Relaxed structures: Ti3WAl2C2

Films of Ti3WAl2C2 with (11-20) faces were cut to different thicknesses. Each has the bulk's composition, and bare surfaces. The in-plane lattice was held at the bulk's, and all atoms relaxed.

The (11-20) surface of Ti3WAl2C2 (P3m1), 4.5 Å film, relaxed in r2SCAN:
24
Lattice="13.6501 0 0 0 5.245 0 0 0 16.0167" pbc="T T F"
C 0.014 0.862 6.524
C 6.793 0.906 6.491
Ti 1.156 2.49 6.581
Al 10.243 2.768 6.638
Al 3.456 4.209 6.639
Ti 12.492 4.487 6.59
Ti 8.036 4.588 6.608
W 5.536 2.461 6.823
Al 10.266 0.168 8.008
Al 3.352 1.502 8.008
Ti 12.515 1.747 8.008
Ti 8.016 1.798 8.008
C 0 3.482 8.008
C 6.897 3.546 8.008
Ti 1.158 5.198 8.008
W 5.668 5.201 8.008
W 5.536 2.461 9.194
Ti 1.156 2.49 9.435
Al 10.243 2.768 9.378
Al 3.456 4.209 9.378
Ti 12.492 4.487 9.427
Ti 8.036 4.588 9.408
C 0.014 0.862 9.493
C 6.793 0.906 9.526

The (11-20) surface of Ti3WAl2C2 (P3m1), 4.5 Å film, relaxed in PBEsol:
24
Lattice="13.5722 0 0 0 5.2219 0 0 0 16.0167" pbc="T T F"
C 0.007 0.857 6.531
C 6.762 0.909 6.5
Ti 1.138 2.489 6.589
Al 10.181 2.738 6.634
Al 3.435 4.213 6.634
Ti 12.429 4.45 6.597
Ti 7.976 4.553 6.596
W 5.521 2.471 6.82
Al 10.201 0.133 8.008
Al 3.331 1.518 8.008
Ti 12.438 1.732 8.008
Ti 7.977 1.783 8.008
C -0.001 3.462 8.008
C 6.874 3.536 8.008
Ti 1.146 5.179 8.008
W 5.641 5.185 8.008
W 5.521 2.471 9.197
Ti 1.138 2.489 9.427
Al 10.181 2.738 9.382
Al 3.435 4.213 9.383
Ti 12.429 4.45 9.42
Ti 7.976 4.553 9.421
C 0.007 0.857 9.485
C 6.762 0.909 9.517

The (11-20) surface of Ti3WAl2C2 (P3m1), 6.0 Å film, relaxed in r2SCAN:
32
Lattice="13.6501 0 0 0 5.245 0 0 0 17.525" pbc="T T F"
Ti 7.837 4.459 6.441
C 13.613 0.888 6.516
C 6.813 0.952 6.507
Ti 12.537 4.48 6.513
Ti 1.218 2.425 6.583
Al 3.455 4.228 6.711
W 5.578 2.516 6.764
Al 10.231 2.88 6.867
Al 10.229 0.125 7.862
C 0.022 3.466 7.895
Al 3.44 1.601 8.006
Ti 12.509 1.731 8.036
Ti 8.009 1.77 8.024
C 6.885 3.51 7.991
Ti 1.158 5.221 8.013
W 5.667 5.204 8.007
C 6.885 0.888 9.534
Ti 1.158 2.599 9.512
W 5.667 2.581 9.518
Al 3.44 4.224 9.519
Ti 8.009 4.393 9.501
Ti 12.509 4.354 9.489
C 0.022 0.844 9.63
Al 10.229 2.747 9.663
Al 10.231 0.258 10.658
Al 3.455 1.605 10.814
W 5.578 5.138 10.761
Ti 1.218 5.048 10.942
Ti 12.537 1.858 11.012
C 13.613 3.51 11.009
C 6.813 3.575 11.018
Ti 7.837 1.836 11.084

The (11-20) surface of Ti3WAl2C2 (P3m1), 6.0 Å film, relaxed in PBEsol:
32
Lattice="13.5722 0 0 0 5.2219 0 0 0 17.525" pbc="T T F"
C 6.781 0.942 6.518
C 13.537 0.88 6.531
Ti 7.799 4.432 6.452
Ti 12.478 4.444 6.522
Ti 1.193 2.432 6.584
Al 3.435 4.222 6.704
W 5.557 2.509 6.754
Al 10.173 2.852 6.87
Al 10.171 0.117 7.857
C 0.022 3.451 7.914
Al 3.411 1.614 7.994
Ti 12.44 1.719 8.045
Ti 7.961 1.76 8.042
C 6.838 3.492 7.994
Ti 1.147 5.204 8.017
W 5.634 5.186 8.009
C 6.838 0.881 9.531
Ti 1.147 2.593 9.508
W 5.634 2.575 9.516
Al 3.411 4.225 9.531
Ti 12.44 4.33 9.48
Ti 7.961 4.371 9.483
C 0.022 0.84 9.611
Al 10.171 2.728 9.668
Al 10.173 0.241 10.655
Al 3.435 1.611 10.821
W 5.557 5.12 10.771
Ti 1.193 5.043 10.941
Ti 12.478 1.833 11.003
C 13.537 3.491 10.994
C 6.781 3.553 11.007
Ti 7.799 1.822 11.073

The (11-20) surface of Ti3WAl2C2 (P3m1), 7.5 Å film, relaxed in r2SCAN:
40
Lattice="13.6501 0 0 0 5.245 0 0 0 19.0333" pbc="T T F"
Ti 7.795 4.449 6.449
C 0.024 0.877 6.499
C 6.769 0.947 6.491
Ti 12.524 4.495 6.531
Ti 1.254 2.461 6.578
W 5.562 2.532 6.737
Al 3.464 4.258 6.709
Al 10.222 2.842 6.814
Al 10.222 0.107 7.937
C 0.021 3.484 7.899
Ti 12.529 1.745 7.968
Ti 7.984 1.763 7.96
C 6.854 3.501 8.007
Ti 1.171 5.229 7.984
W 5.644 5.218 8.012
Al 3.447 1.651 8.053
C 0.009 0.859 9.517
C 6.875 0.865 9.517
Al 10.249 2.542 9.517
Ti 1.151 2.618 9.517
W 5.649 2.596 9.517
Al 3.452 4.323 9.517
Ti 8.017 4.362 9.517
Ti 12.502 4.357 9.517
Al 3.447 1.651 10.98
C 6.854 3.501 11.027
Ti 1.171 5.229 11.05
W 5.644 5.218 11.021
Al 10.222 0.107 11.097
Ti 12.529 1.745 11.066
Ti 7.984 1.763 11.073
C 0.021 3.484 11.134
Al 10.222 2.842 12.219
W 5.562 2.532 12.297
Al 3.464 4.258 12.325
C 0.024 0.877 12.534
C 6.769 0.947 12.542
Ti 1.254 2.461 12.455
Ti 12.524 4.495 12.502
Ti 7.795 4.449 12.584

The (11-20) surface of Ti3WAl2C2 (P3m1), 7.5 Å film, relaxed in PBEsol:
40
Lattice="13.5722 0 0 0 5.2219 0 0 0 19.0333" pbc="T T F"
C 0.022 0.872 6.517
C 6.734 0.936 6.503
Ti 7.783 4.438 6.481
Ti 12.456 4.463 6.55
Ti 1.226 2.468 6.59
W 5.533 2.516 6.744
Al 3.442 4.252 6.699
Al 10.165 2.799 6.803
Al 10.166 0.09 7.946
C 0.018 3.47 7.923
Ti 12.455 1.734 7.978
Ti 7.94 1.755 7.972
C 6.813 3.488 8.004
Ti 1.16 5.21 7.991
W 5.617 5.199 8.022
Al 3.414 1.655 8.051
C 0.007 0.857 9.517
C 6.838 0.864 9.517
Al 10.192 2.548 9.517
Ti 1.14 2.608 9.517
W 5.624 2.587 9.517
Al 3.423 4.309 9.517
Ti 7.961 4.341 9.517
Ti 12.438 4.337 9.517
Al 3.414 1.655 10.982
C 6.813 3.488 11.029
Ti 1.16 5.21 11.042
W 5.617 5.199 11.012
Al 10.166 0.09 11.087
Ti 12.455 1.734 11.055
Ti 7.94 1.755 11.061
C 0.018 3.47 11.11
Al 10.165 2.799 12.23
W 5.533 2.516 12.289
Al 3.442 4.252 12.334
Ti 1.226 2.468 12.443
C 0.022 0.872 12.517
C 6.734 0.936 12.53
Ti 12.456 4.463 12.484
Ti 7.783 4.438 12.552
